Relaxed structures: La2NiCuGe2

In La2NiCuGe2, every Ni atom was replaced by Pd, Pt or Au. Each began in the structure of La2NiCuGe2, and the atoms and the lattice relaxed within its symmetry.

La2NiCuGe2 (P-6m2), relaxed in SOGGA (VASP):
{"group": "P-6m2", "cell": {"a": 4.151, "c": 8.336}, "sites": [["Cu", "1d", "1/3", "2/3", 0.5], ["Ge", "1b", 0, 0, 0.5], ["Ge", "1c", "1/3", "2/3", 0], ["La", "2i", "2/3", "1/3", 0.2421], ["Ni", "1a", 0, 0, 0]]}

La2NiCuGe2 (P-6m2), relaxed in LAK (VASP):
{"group": "P-6m2", "cell": {"a": 4.275, "c": 8.594}, "sites": [["Cu", "1d", "1/3", "2/3", 0.5], ["Ge", "1b", 0, 0, 0.5], ["Ge", "1c", "1/3", "2/3", 0], ["La", "2i", "2/3", "1/3", 0.2427], ["Ni", "1a", 0, 0, 0]]}

La2NiCuGe2 (P-6m2), relaxed in HISS+SOC (our DFT code):
{"group": "P-6m2", "cell": {"a": 4.224, "c": 8.431}, "sites": [["Cu", "1d", "1/3", "2/3", 0.5], ["Ge", "1b", 0, 0, 0.5], ["Ge", "1c", "1/3", "2/3", 0], ["La", "2i", "2/3", "1/3", 0.242], ["Ni", "1a", 0, 0, 0]]}

La2PdCuGe2 (P-6m2), relaxed in LDA (GPAW):
{"group": "P-6m2", "cell": {"a": 4.246, "c": 8.193}, "sites": [["Cu", "1d", "1/3", "2/3", 0.5], ["Ge", "1b", 0, 0, 0.5], ["Ge", "1c", "1/3", "2/3", 0], ["La", "2i", "2/3", "1/3", 0.2501], ["Pd", "1a", 0, 0, 0]]}

La2PdCuGe2 (P-6m2), relaxed in SOGGA (VASP):
{"group": "P-6m2", "cell": {"a": 4.274, "c": 8.197}, "sites": [["Cu", "1d", "1/3", "2/3", 0.5], ["Ge", "1b", 0, 0, 0.5], ["Ge", "1c", "1/3", "2/3", 0], ["La", "2i", "2/3", "1/3", 0.2497], ["Pd", "1a", 0, 0, 0]]}

La2PdCuGe2 (P-6m2), relaxed in LAK (VASP):
{"group": "P-6m2", "cell": {"a": 4.388, "c": 8.546}, "sites": [["Cu", "1d", "1/3", "2/3", 0.5], ["Ge", "1b", 0, 0, 0.5], ["Ge", "1c", "1/3", "2/3", 0], ["La", "2i", "2/3", "1/3", 0.2502], ["Pd", "1a", 0, 0, 0]]}

La2PdCuGe2 (P-6m2), relaxed in HISS+SOC (our DFT code):
{"group": "P-6m2", "cell": {"a": 4.326, "c": 8.405}, "sites": [["Cu", "1d", "1/3", "2/3", 0.5], ["Ge", "1b", 0, 0, 0.5], ["Ge", "1c", "1/3", "2/3", 0], ["La", "2i", "2/3", "1/3", 0.2492], ["Pd", "1a", 0, 0, 0]]}

La2PtCuGe2 (P-6m2), relaxed in PBEsol (our DFT code):
{"group": "P-6m2", "cell": {"a": 4.271, "c": 8.329}, "sites": [["Cu", "1d", "1/3", "2/3", 0.5], ["Ge", "1b", 0, 0, 0.5], ["Ge", "1c", "1/3", "2/3", 0], ["La", "2i", "2/3", "1/3", 0.2488], ["Pt", "1a", 0, 0, 0]]}

La2PtCuGe2 (P-6m2), relaxed in LDA (GPAW):
{"group": "P-6m2", "cell": {"a": 4.24, "c": 8.241}, "sites": [["Cu", "1d", "1/3", "2/3", 0.5], ["Ge", "1b", 0, 0, 0.5], ["Ge", "1c", "1/3", "2/3", 0], ["La", "2i", "2/3", "1/3", 0.2493], ["Pt", "1a", 0, 0, 0]]}

La2PtCuGe2 (P-6m2), relaxed in SOGGA (VASP):
{"group": "P-6m2", "cell": {"a": 4.262, "c": 8.255}, "sites": [["Cu", "1d", "1/3", "2/3", 0.5], ["Ge", "1b", 0, 0, 0.5], ["Ge", "1c", "1/3", "2/3", 0], ["La", "2i", "2/3", "1/3", 0.2486], ["Pt", "1a", 0, 0, 0]]}

La2PtCuGe2 (P-6m2), relaxed in LAK (VASP):
{"group": "P-6m2", "cell": {"a": 4.358, "c": 8.611}, "sites": [["Cu", "1d", "1/3", "2/3", 0.5], ["Ge", "1b", 0, 0, 0.5], ["Ge", "1c", "1/3", "2/3", 0], ["La", "2i", "2/3", "1/3", 0.2482], ["Pt", "1a", 0, 0, 0]]}

La2PtCuGe2 (P-6m2), relaxed in HSE06 (our DFT code):
{"group": "P-6m2", "cell": {"a": 4.311, "c": 8.485}, "sites": [["Cu", "1d", "1/3", "2/3", 0.5], ["Ge", "1b", 0, 0, 0.5], ["Ge", "1c", "1/3", "2/3", 0], ["La", "2i", "2/3", "1/3", 0.2462], ["Pt", "1a", 0, 0, 0]]}

La2PtCuGe2 (P-6m2), relaxed in HISS+SOC (our DFT code):
{"group": "P-6m2", "cell": {"a": 4.298, "c": 8.496}, "sites": [["Cu", "1d", "1/3", "2/3", 0.5], ["Ge", "1b", 0, 0, 0.5], ["Ge", "1c", "1/3", "2/3", 0], ["La", "2i", "2/3", "1/3", 0.2466], ["Pt", "1a", 0, 0, 0]]}

La2AuCuGe2 (P-6m2), unstable to distortion according to a learned potential, relaxed in PBEsol (our DFT code):
{"group": "P-6m2", "cell": {"a": 4.377, "c": 8.056}, "sites": [["Au", "1a", 0, 0, 0], ["Cu", "1d", "1/3", "2/3", 0.5], ["Ge", "1b", 0, 0, 0.5], ["Ge", "1c", "1/3", "2/3", 0], ["La", "2i", "2/3", "1/3", 0.2546]]}

La2AuCuGe2 (P-6m2), unstable to distortion according to a learned potential, relaxed in SOGGA (VASP):
{"group": "P-6m2", "cell": {"a": 4.368, "c": 7.978}, "sites": [["Au", "1a", 0, 0, 0], ["Cu", "1d", "1/3", "2/3", 0.5], ["Ge", "1b", 0, 0, 0.5], ["Ge", "1c", "1/3", "2/3", 0], ["La", "2i", "2/3", "1/3", 0.2544]]}

La2AuCuGe2 (P-6m2), unstable to distortion according to a learned potential, relaxed in LAK (VASP):
{"group": "P-6m2", "cell": {"a": 4.477, "c": 8.335}, "sites": [["Au", "1a", 0, 0, 0], ["Cu", "1d", "1/3", "2/3", 0.5], ["Ge", "1b", 0, 0, 0.5], ["Ge", "1c", "1/3", "2/3", 0], ["La", "2i", "2/3", "1/3", 0.254]]}

La2AuCuGe2 (P-6m2), unstable to distortion according to a learned potential, relaxed in HSE06 (our DFT code):
{"group": "P-6m2", "cell": {"a": 4.429, "c": 8.159}, "sites": [["Au", "1a", 0, 0, 0], ["Cu", "1d", "1/3", "2/3", 0.5], ["Ge", "1b", 0, 0, 0.5], ["Ge", "1c", "1/3", "2/3", 0], ["La", "2i", "2/3", "1/3", 0.2532]]}

La2AuCuGe2 (P-6m2), unstable to distortion according to a learned potential, relaxed in HISS+SOC (our DFT code):
{"group": "P-6m2", "cell": {"a": 4.411, "c": 8.186}, "sites": [["Au", "1a", 0, 0, 0], ["Cu", "1d", "1/3", "2/3", 0.5], ["Ge", "1b", 0, 0, 0.5], ["Ge", "1c", "1/3", "2/3", 0], ["La", "2i", "2/3", "1/3", 0.2532]]}

La2PdCuGe2 (P-6m2), held on the lattice of La2NiCuGe2, relaxed in r2SCAN (our DFT code):
{"group": "P-6m2", "cell": {"a": 4.198, "c": 8.53}, "sites": [["Cu", "1d", "1/3", "2/3", 0.5], ["Ge", "1b", 0, 0, 0.5], ["Ge", "1c", "1/3", "2/3", 0], ["La", "2i", "2/3", "1/3", 0.2504], ["Pd", "1a", 0, 0, 0]]}

La2PdCuGe2 (P-6m2), held on the lattice of La2NiCuGe2, relaxed in LDA (GPAW):
{"group": "P-6m2", "cell": {"a": 4.12, "c": 8.327}, "sites": [["Cu", "1d", "1/3", "2/3", 0.5], ["Ge", "1b", 0, 0, 0.5], ["Ge", "1c", "1/3", "2/3", 0], ["La", "2i", "2/3", "1/3", 0.251], ["Pd", "1a", 0, 0, 0]]}

La2PdCuGe2 (P-6m2), held on the lattice of La2NiCuGe2, relaxed in SOGGA (VASP):
{"group": "P-6m2", "cell": {"a": 4.151, "c": 8.336}, "sites": [["Cu", "1d", "1/3", "2/3", 0.5], ["Ge", "1b", 0, 0, 0.5], ["Ge", "1c", "1/3", "2/3", 0], ["La", "2i", "2/3", "1/3", 0.2505], ["Pd", "1a", 0, 0, 0]]}

La2PdCuGe2 (P-6m2), held on the lattice of La2NiCuGe2, relaxed in LAK (VASP):
{"group": "P-6m2", "cell": {"a": 4.275, "c": 8.596}, "sites": [["Cu", "1d", "1/3", "2/3", 0.5], ["Ge", "1b", 0, 0, 0.5], ["Ge", "1c", "1/3", "2/3", 0], ["La", "2i", "2/3", "1/3", 0.2512], ["Pd", "1a", 0, 0, 0]]}

La2PdCuGe2 (P-6m2), held on the lattice of La2NiCuGe2, relaxed in HSE06 (our DFT code):
{"group": "P-6m2", "cell": {"a": 4.227, "c": 8.445}, "sites": [["Cu", "1d", "1/3", "2/3", 0.5], ["Ge", "1b", 0, 0, 0.5], ["Ge", "1c", "1/3", "2/3", 0], ["La", "2i", "2/3", "1/3", 0.2495], ["Pd", "1a", 0, 0, 0]]}

La2PdCuGe2 (P-6m2), held on the lattice of La2NiCuGe2, relaxed in HISS+SOC (our DFT code):
{"group": "P-6m2", "cell": {"a": 4.224, "c": 8.431}, "sites": [["Cu", "1d", "1/3", "2/3", 0.5], ["Ge", "1b", 0, 0, 0.5], ["Ge", "1c", "1/3", "2/3", 0], ["La", "2i", "2/3", "1/3", 0.2498], ["Pd", "1a", 0, 0, 0]]}
